Trigonal Ge2NbSbTe5 from first principles

Ge2NbSbTe5 was derived from Ge2VSbTe5 (P3m1; itself made from Ge2Sb2Te5 by substitution) by replacing V by Nb.

We optimised the atoms and lattice with plane-wave rev-vdW-DF2 in VASP, keeping the symmetry.

Computing times, on virtual CPUs of a shared server
Method | k-points | One run
rev-vdW-DF2 (VASP) | 9×9×2 | 3.8 min on 8 CPUs
HSEsol (VASP) | 5×5×1 | 6 min on 12 CPUs
One run is the wall time to compute the 9-atom cell from scratch, at fixed geometry with those k-points, plus any analysis of its bands, orbitals and charges, which differs between methods.

A machine-learned potential finds that this structure, once disturbed, distorts and gains at least 19 meV per atom. The density of states is a broadened average over interpolated bands, and can be 20% or more from the value at the Fermi level itself.

data_Ge2NbSbTe5
_symmetry_space_group_name_H-M 'P3m1'
_symmetry_Int_Tables_number 156
_cell_length_a 3.968
_cell_length_b 3.968
_cell_length_c 18.562
_cell_angle_alpha 90
_cell_angle_beta 90
_cell_angle_gamma 120
loop_
_atom_site_label
_atom_site_fract_x
_atom_site_fract_y
_atom_site_fract_z
Nb1 0 0 0.3177
Ge1 0.3333 0.6667 0.8922
Ge2 0.6667 0.3333 0.1016
Sb1 0 0 0.6671
Te1 0 0 0.0163
Te2 0.6667 0.3333 0.8054
Te3 0.3333 0.6667 0.2247
Te4 0.3333 0.6667 0.5659
Te5 0.6667 0.3333 0.4091

Formation energy (eV/atom): rev-vdW-DF2 gives −0.088
Volume per atom (Å³): rev-vdW-DF2 gives 28.12
Density of states at E_F (states/eV per atom): rev-vdW-DF2 gives 0.66

It has no band gap in rev-vdW-DF2, and the states at the Fermi level are mainly Nb d and Te p.